CsRbHfCl2I4 (Cm)

CsRbHfCl2I4 was modelled from Rb2HfCl2I4 (C2/m) by replacing 50% of the Rb by Cs in an ordered pattern.

How was it computed?
We optimised the atoms and lattice with plane-wave r2SCAN in our DFT code, keeping the symmetry. For comparison we relaxed it with the hybrid HSE06 (our DFT code).

Computing times, on virtual CPUs of a shared AMD EPYC server
Method | k-points | One run
r2SCAN (our DFT code) | 4×4×4 | 2.3 min on 1 CPU
MS0 (VASP) | 4×4×4 | not given
r2SCAN+D3(BJ) (our DFT code) | 4×4×4 | 2.6 min on 1 CPU
HSE06 (our DFT code) | 3×3×3 | 1.9 min on 2 CPUs
B3LYP (Quantum ESPRESSO) | 2×2×2 | not given
One run is the wall time to compute the 9-atom cell from scratch, at fixed geometry with those k-points, plus any analysis of its bands, orbitals and charges, which differs between methods. Semilocal runs correct the energies, forces and stresses of HSE06 (our DFT code) for a coarse k-mesh, and a single run's time leaves them out.

Spin-orbit coupling is left out of the properties listed below, though the crystal holds I. The formation energy's elemental references include the I2 molecule. The HSE06 k-mesh is coarse, which can put its gap about 0.05 eV off.

Where are the atoms?
The crystal is monoclinic (Cm). Its primitive cell in POSCAR format:
CsRbHfCl2I4
1.0
6.6236 -4.1132 0.0501
6.6236 4.1132 0.0501
-1.0287 0 6.5979
Cl Cs Rb I Hf
2 1 1 4 1
Direct
0.1426 0.1426 0.2714
0.8566 0.8566 0.7278
0.3398 0.3398 0.7007
0.6618 0.6618 0.2893
0.85 0.3479 0.7991
0.1475 0.6543 0.2063
0.6543 0.1475 0.2063
0.3479 0.85 0.7991
0.9995 0.9995 0.0001

What is known of its stability?
At 0 K, r2SCAN finds a vibration that is very soft or unstable.

What does the calculation predict?
Property | Method and value
Band gap (eV) | r2SCAN gives 2.73, HSE06 gives 3.41
Formation energy (eV/atom) | r2SCAN gives −1.809, HSE06 gives −1.678
Volume per atom (Å³) | r2SCAN gives 39.99, HSE06 gives 41.85
Harmonic-mean hole mass (m_e) | r2SCAN gives 1.40, HSE06 gives 1.44

In r2SCAN the gap is nearly direct; the valence edge is mainly I p; the conduction edge is mainly Hf d. Local-orbital LDA in the program SIESTA disagrees on the volume per atom, giving 34.33 Å³. The hybrid B3LYP in our DFT code has no result, as its relaxation didn't settle in 14 steps. The machine-learned potential MACE-MPA-0 has no result, as it relaxes the crystal to another structure.